Relaxed structures: Si3Ge5

One point defect at a time was put into Si3Ge5: Ge vacancy (next to 4 Ge); Ge interstitial; Si interstitial. The perfect cell has 32 atoms. Its lattice was held, and the atoms relaxed.

A neutral Ge vacancy (next to 4 Ge) in Si3Ge5 (P-43m), 32-atom cell, relaxed in r2SCAN (VASP):
{"group": "I-43m", "cell": {"a": 11.149}, "sites": [["Ge", "6b", 0, 0, 0.5], ["Ge", "8c", 0.1195, 0.1195, 0.1195], ["Ge", "24g", 0.127, 0.3725, 0.3725], ["Si", "24g", 0.0001, 0.2475, 0.7525]]}

A neutral Ge vacancy (next to 4 Ge) in Si3Ge5 (P-43m), 32-atom cell, relaxed in PBE (GPAW):
{"group": "I-43m", "cell": {"a": 11.296}, "sites": [["Ge", "6b", 0, 0, 0.5], ["Ge", "8c", 0.1179, 0.1179, 0.1179], ["Ge", "24g", 0.1273, 0.3723, 0.3723], ["Si", "24g", 0.0001, 0.2473, 0.2473]]}

A neutral Ge interstitial in Si3Ge5 (P-43m), 32-atom cell, relaxed in r2SCAN (VASP):
{"group": "R3m", "cell": {"a": 15.767, "c": 9.655}, "sites": [["Ge", "3a", 0, 0, 0.0005], ["Ge", "3a", 0, 0, 0.4839], ["Ge", "3a", 0, 0, 0.7359], ["Ge", "9b", 0.0053, 0.5026, 0.4994], ["Ge", "9b", 0.0847, 0.1693, 0.1727], ["Ge", "9b", 0.1679, 0.3358, 0.0838], ["Ge", "9b", 0.1733, 0.0866, 0.8309], ["Ge", "18c", 0.0023, 0.2514, 0.5018], ["Si", "9b", 0.0842, 0.1684, 0.4196], ["Si", "9b", 0.1721, 0.086, 0.0868], ["Si", "18c", 0.082, 0.4153, 0.4154]]}

A neutral Ge interstitial in Si3Ge5 (P-43m), 32-atom cell, relaxed in PBE (GPAW):
{"group": "R3m", "cell": {"a": 15.974, "c": 9.782}, "sites": [["Ge", "3a", 0, 0, 0.4823], ["Ge", "3a", 0, 0, 0.7345], ["Ge", "3a", 0, 0, 0.9994], ["Ge", "9b", 0.0056, 0.5028, 0.4993], ["Ge", "9b", 0.0844, 0.1689, 0.1725], ["Ge", "9b", 0.1678, 0.3356, 0.0838], ["Ge", "9b", 0.173, 0.0865, 0.8314], ["Ge", "18c", 0.0024, 0.2514, 0.502], ["Si", "9b", 0.0843, 0.1686, 0.4194], ["Si", "9b", 0.1726, 0.0863, 0.0873], ["Si", "18c", 0.0821, 0.4153, 0.4156]]}

A neutral Si interstitial in Si3Ge5 (P-43m), 32-atom cell, relaxed in r2SCAN (VASP):
{"group": "R3m", "cell": {"a": 15.767, "c": 9.655}, "sites": [["Ge", "3a", 0, 0, 0.2374], ["Ge", "3a", 0, 0, 0.4912], ["Ge", "9b", 0.003, 0.5015, 0.2484], ["Ge", "9b", 0.0845, 0.169, 0.9227], ["Ge", "9b", 0.1679, 0.3358, 0.8335], ["Ge", "9b", 0.1731, 0.0866, 0.5808], ["Ge", "18c", 0.0023, 0.2514, 0.2517], ["Si", "3a", 0, 0, 0.7518], ["Si", "9b", 0.0841, 0.1683, 0.17], ["Si", "9b", 0.1682, 0.0841, 0.8347], ["Si", "18c", 0.0003, 0.2516, 0.4987]]}

A neutral Si interstitial in Si3Ge5 (P-43m), 32-atom cell, relaxed in PBE (GPAW):
{"group": "R3m", "cell": {"a": 15.974, "c": 9.782}, "sites": [["Ge", "3a", 0, 0, 0.2363], ["Ge", "3a", 0, 0, 0.4904], ["Ge", "9b", 0.0029, 0.5014, 0.2481], ["Ge", "9b", 0.0844, 0.1688, 0.9225], ["Ge", "9b", 0.1679, 0.3358, 0.8334], ["Ge", "9b", 0.1728, 0.0864, 0.5812], ["Ge", "18c", 0.0024, 0.2515, 0.2519], ["Si", "3a", 0, 0, 0.751], ["Si", "9b", 0.0842, 0.1684, 0.1699], ["Si", "9b", 0.1681, 0.0841, 0.8349], ["Si", "18c", 0.0003, 0.2515, 0.4989]]}
